Relaxed structures: Li2AuGa

In Li2AuGa, every Ga atom was replaced by Ge or In. Each began in the structure of Li2AuGa, and the atoms and the lattice relaxed within its symmetry.

Li2AuGa (F-43m), relaxed in LDA (GPAW):
{"group": "F-43m", "cell": {"a": 6.086}, "sites": [["Au", "4c", 0.25, 0.25, 0.25], ["Ga", "4a", 0, 0, 0], ["Li", "4b", 0, 0, 0.5], ["Li", "4d", 0.25, 0.25, 0.75]]}

Li2AuGe (F-43m), relaxed in PBEsol (VASP):
{"group": "F-43m", "cell": {"a": 6.145}, "sites": [["Au", "4c", 0.25, 0.25, 0.25], ["Ge", "4a", 0, 0, 0], ["Li", "4b", 0, 0, 0.5], ["Li", "4d", 0.25, 0.25, 0.75]]}

Li2AuIn (F-43m), relaxed in LDA (GPAW):
{"group": "F-43m", "cell": {"a": 6.358}, "sites": [["Au", "4c", 0.25, 0.25, 0.25], ["In", "4a", 0, 0, 0], ["Li", "4b", 0, 0, 0.5], ["Li", "4d", 0.25, 0.25, 0.75]]}
